Relaxed structures: In5P2As2Sb

Films of In5P2As2Sb with (100) faces were cut to different thicknesses. Each has the bulk's composition, and bare surfaces. Indices refer to the conventional cell of the ordered crystal (I-4m2). The in-plane lattice was held at the bulk's, and all atoms relaxed.

The (100) surface of In5P2As2Sb (I-4m2), 4.3 Å film, relaxed in PBEsol (VASP):
20
Lattice="4.3114 0 0 0 30.4024 0 0 0 15.1557" pbc="T T F"
Sb 2.156 14.946 5.578
As 2.156 8.831 6.1
As 2.156 21.184 6.138
P 2.156 27.148 6.629
P 2.156 2.748 6.723
In 0 13.787 6.865
In 0 20.036 7.089
In 0 7.83 7.21
In 2.156 16.999 7.456
In 0 26.102 7.503
In 0 1.797 7.7
In 2.156 10.901 7.652
In 2.156 23.031 7.946
In 2.156 4.835 8.067
In 2.156 28.989 8.29
P 0 17.949 8.433
P 0 11.947 8.527
As 0 5.983 9.017
As 0 24.032 9.056
Sb 0 30.147 9.578

The (100) surface of In5P2As2Sb (I-4m2), 6.5 Å film, relaxed in PBEsol (VASP):
30
Lattice="4.3114 0 0 0 30.4024 0 0 0 17.3115" pbc="T T F"
Sb 2.156 15.277 6.059
As 2.156 9.289 6.244
As 2.156 21.185 6.245
P 2.156 3.242 6.352
P 2.156 27.19 6.355
In 0 1.98 6.863
In 0 7.956 6.892
In 0 13.787 6.91
In 0 19.862 6.919
In 0 25.946 6.905
In 2.156 4.415 8.656
As 0 5.988 8.656
In 2.156 10.469 8.656
P 0 11.939 8.656
In 2.156 16.516 8.656
P 0 17.994 8.656
In 2.156 22.374 8.656
As 0 23.958 8.656
In 2.156 28.372 8.656
Sb 0 30.183 8.656
In 0 1.98 10.449
In 0 7.956 10.42
In 0 13.787 10.401
In 0 19.862 10.393
In 0 25.946 10.406
P 2.156 3.242 10.959
P 2.156 27.19 10.957
As 2.156 9.289 11.068
As 2.156 21.185 11.066
Sb 2.156 15.277 11.253

The (100) surface of In5P2As2Sb (I-4m2), 8.6 Å film, relaxed in PBEsol (VASP):
40
Lattice="4.3114 0 0 0 30.4024 0 0 0 19.4672" pbc="T T F"
P 2.156 27.141 5.819
P 2.156 3.537 6.152
As 2.156 20.876 6.16
Sb 2.156 15.066 6.49
In 0 2.269 6.626
As 2.156 9.471 6.648
In 0 25.996 6.553
In 0 19.751 7.147
In 0 8.142 7.322
In 0 13.743 7.607
In 2.156 28.58 7.922
Sb 0 30.331 8.144
In 2.156 22.519 8.233
As 0 24.061 8.305
In 2.156 4.546 8.497
As 0 6.043 8.864
In 2.156 16.608 8.867
P 0 18.048 9.006
In 2.156 10.544 9.069
P 0 11.953 9.371
P 2.156 27.155 10.097
In 0 25.745 10.398
P 2.156 2.847 10.461
In 0 1.406 10.6
As 2.156 21.245 10.603
In 0 19.747 10.97
In 0 7.318 11.234
As 2.156 8.86 11.163
Sb 2.156 15.13 11.323
In 0 13.379 11.545
In 2.156 28.944 11.86
In 2.156 23.343 12.145
In 2.156 4.55 12.32
In 2.156 17.47 12.841
As 0 24.672 12.819
In 2.156 10.795 12.914
Sb 0 30.268 12.977
As 0 5.675 13.307
P 0 18.738 13.315
P 0 11.94 13.648
